Relaxed structures: AgAl5

Films of AgAl5 with (100) faces were cut to different thicknesses. Each has the bulk's composition, and bare surfaces. Indices refer to the conventional cell of the ordered crystal (C2/m). On the cubic axes of the simpler crystal in which Al and Ag aren't told apart, (100) is of the type {111}. The in-plane lattice was held at the bulk's, and all atoms relaxed.

AgAl5 (C2/m), relaxed in PBE (VASP):
{"group": "C2/m", "cell": {"a": 14.88, "b": 2.904, "c": 4.908, "beta": 108.89}, "sites": [["Ag", "2a", 0, 0, 0], ["Al", "2d", 0, 0.5, 0.5], ["Al", "4i", 0.1672, 0.5, 0.9971], ["Al", "4i", 0.1688, 0, 0.5034]]}

AgAl5 (C2/m), relaxed in PBEsol (CP2K):
{"group": "C2/m", "cell": {"a": 14.827, "b": 2.886, "c": 4.892, "beta": 108.78}, "sites": [["Ag", "2a", 0, 0, 0], ["Al", "2d", 0, 0.5, 0.5], ["Al", "4i", 0.1666, 0.5, 0.998], ["Al", "4i", 0.1685, 0, 0.5036]]}

The (100) surface of AgAl5 (C2/m), 7.1 Å film, relaxed in PBE (VASP):
6
Lattice="2.9035 0 0 0 4.9079 0 0 0 17.7698" pbc="T T F"
Al 0 1.638 6.462
Al 1.452 4.082 6.493
Al 0 0.002 8.885
Ag 1.452 2.456 8.885
Al 1.452 0.831 11.277
Al 0 3.275 11.308

The (100) surface of AgAl5 (C2/m), 7.1 Å film, relaxed in PBEsol (CP2K):
6
Lattice="2.8858 0 0 0 4.8926 0 0 0 17.7698" pbc="T T F"
Al 0 1.644 6.485
Al 1.443 4.074 6.506
Al 0 0.002 8.885
Ag 1.443 2.449 8.885
Al 1.443 0.823 11.264
Al 0 3.254 11.285

The (100) surface of AgAl5 (C2/m), 14.1 Å film, relaxed in PBE (VASP):
12
Lattice="2.9035 0 0 0 4.9079 0 0 0 24.8404" pbc="T T F"
Al 0 1.655 6.475
Al 1.452 4.097 6.482
Al 0 0.019 8.883
Ag 1.452 2.467 8.921
Al 1.452 0.826 11.263
Al 0 3.299 11.254
Al 0 1.635 13.578
Al 1.452 4.07 13.586
Ag 0 4.902 15.919
Al 1.452 2.442 15.957
Al 1.452 0.806 18.365
Al 0 3.272 18.358

The (100) surface of AgAl5 (C2/m), 14.1 Å film, relaxed in PBEsol (CP2K):
12
Lattice="2.8858 0 0 0 4.8926 0 0 0 24.8404" pbc="T T F"
Al 0 1.663 6.512
Al 1.443 4.094 6.507
Al 0 0.019 8.898
Ag 1.443 2.459 8.936
Al 1.443 0.822 11.266
Al 0 3.283 11.252
Al 0 1.632 13.574
Al 1.443 4.063 13.589
Al 1.443 2.435 15.942
Ag 0 4.888 15.904
Al 1.443 0.79 18.329
Al 0 3.252 18.333

The (100) surface of AgAl5 (C2/m), 21.2 Å film, relaxed in PBE (VASP):
18
Lattice="2.9035 0 0 0 4.9079 0 0 0 31.911" pbc="T T F"
Al 0 1.617 6.497
Al 1.452 4.057 6.515
Ag 1.452 2.425 8.948
Al 0 4.886 8.914
Al 1.452 0.807 11.275
Al 0 3.276 11.268
Al 0 1.629 13.579
Al 1.452 4.056 13.596
Ag 0 0.005 15.955
Al 1.452 2.459 15.955
Al 1.452 0.862 18.315
Al 0 3.289 18.332
Al 0 1.642 20.643
Al 1.452 4.111 20.636
Al 0 0.032 22.997
Ag 1.452 2.493 22.963
Al 1.452 0.861 25.396
Al 0 3.301 25.414

The (100) surface of AgAl5 (C2/m), 21.2 Å film, relaxed in PBEsol (CP2K):
18
Lattice="2.8858 0 0 0 4.8926 0 0 0 31.911" pbc="T T F"
Al 0 1.634 6.544
Al 1.443 4.062 6.554
Al 0 4.886 8.94
Ag 1.443 2.434 8.974
Al 1.443 0.811 11.291
Al 0 3.268 11.28
Al 0 1.632 13.591
Al 1.443 4.056 13.613
Ag 0 0.005 15.955
Al 1.443 2.451 15.955
Al 1.443 0.846 18.298
Al 0 3.271 18.32
Al 0 1.635 20.631
Al 1.443 4.091 20.62
Ag 1.443 2.468 22.937
Al 0 0.016 22.971
Al 1.443 0.84 25.357
Al 0 3.268 25.367
